Sr2Mg2CoF10 (C2/m)

The starting structure is that of Ba2Mg3F10 (C2/m), with the Mg on one of its sites replaced by Co, and Ba replaced by Sr.

Method
VASP relaxed the atoms and the lattice in PBE+U, with PBE PAW potentials (F, Mg, Co, Sr_sv), a 520 eV cutoff, Gaussian smearing of 0.05 eV, U = 3.32 eV on Co d and 4×4×3 k-points along the computed cell's own vectors. r2SCAN was run once at that geometry, with no U, from the same starting spins. The spins are collinear and spin–orbit coupling is left out, so no moment has an orbital part. An atom's moment is the part within a sphere round it, so the atoms' moments needn't add up to the cell's. In a test, such moments on V to Ni lay typically 0.2 to 0.4 μB from measured ordered moments. In a test, a search of spin orders like the one below ended with antiparallel spins for three in four known antiferromagnets, and with parallel ones for seven in eight ferromagnets.

Computing times, on virtual CPUs of a shared server
Method | k-points | Work | Runs | Total CPU time
PBE+U (VASP) | 4×4×3 | 1 cell of 30 atoms, relaxed | 5 | 10 h
r2SCAN (VASP) | 4×4×3 | 1 cell of 30 atoms, fixed geometry | 1 | 23 h
A total includes any relaxation, mostly from another method's geometry, and further runs for band edges, spin states, other properties or references, whose cells and meshes can differ.

A machine-learned potential finds that the relaxed structure, once disturbed, distorts and gains about 9 meV per atom or more. The PBE+U formation energy is against the pure elements, each relaxed by the same method but with no U on Co. It includes the fitted corrections of Wang et al. (2021) that the Materials Project uses: −0.462 eV for each F and −1.638 eV for each Co. In a test on known compounds, such values lay typically 0.05 eV per atom from measured enthalpies, and over 0.18 in one case of ten. It doesn't show whether the crystal is stable against other compounds.

Structure
The crystal is monoclinic (C2/m). Its 30-atom cell in extended XYZ format, in Å:
30
Lattice="9.1243 -2.9626 0.1593 9.1243 2.9626 0.1593 -2.766 0 7.1212" pbc="T T T"
F 4.387 1.418 6.95
F 11.096 1.418 0.49
F 11.096 -1.418 0.49
F 4.387 -1.418 6.95
F 4.885 1.483 3.854
F 10.598 1.483 3.585
F 10.598 -1.483 3.585
F 4.885 -1.483 3.854
F 15.673 0 6.157
F -0.19 0 1.282
F 15.025 0 2.077
F 0.458 0 5.363
F 11.878 0 5.312
F 3.605 0 2.128
F 6.731 0 5.98
F 8.752 0 1.459
F 7.741 1.544 3.72
F 7.741 -1.544 3.72
F 4.562 1.481 0.08
F 4.562 -1.481 0.08
Mg 12.282 0 7.208
Mg 3.2 0 0.232
Mg 9.124 1.439 0.159
Mg 9.124 -1.439 0.159
Co 15.347 0 4.162
Co 0.136 0 3.278
Sr 12.253 0 2.498
Sr 3.229 0 4.942
Sr 9.237 0 5.262
Sr 6.246 0 2.178

Spin moments in μB, in the same order of atoms:
PBE+U: 0.00 0.00 0.00 0.00 0.03 −0.03 −0.03 0.03 0.02 −0.02 0.02 −0.02 0.00 0.00 0.00 0.00 0.00 0.00 0.00 0.00 0.00 0.00 0.00 0.00 2.79 −2.79 0.00 0.00 0.00 0.00
r2SCAN: 0.00 0.00 0.00 0.00 0.04 −0.04 −0.04 0.04 0.03 −0.03 0.03 −0.03 0.00 0.00 0.00 0.00 0.00 0.00 0.00 0.00 0.00 0.00 0.00 0.00 2.76 −2.76 0.00 0.00 0.00 0.00

Results
Property | Method and value
Net spin moment of the 30-atom cell | PBE+U gives 0.00 μB, r2SCAN gives 0.00 μB
Formation energy | PBE+U gives −3.662 eV/atom
Volume | PBE+U gives 12.92 Å³ per atom

In PBE+U the state given has antiparallel spins that cancel, and a gap at the computed k-points. Its spins started with sizes of 4 μB on Co. The crystal was first relaxed from a start with parallel spins, and one other pattern of signs was then tried at that geometry. That lay 50 meV per atom of Co below the first state, so it was relaxed in its turn and is the one given. The first had parallel spins, with a net moment of 6.00 μB for this cell. An order that wasn't tried may lie lower. The relaxation kept the symmetry of the atoms and their starting spins. Any distortions of under 0.02 Å were then averaged out.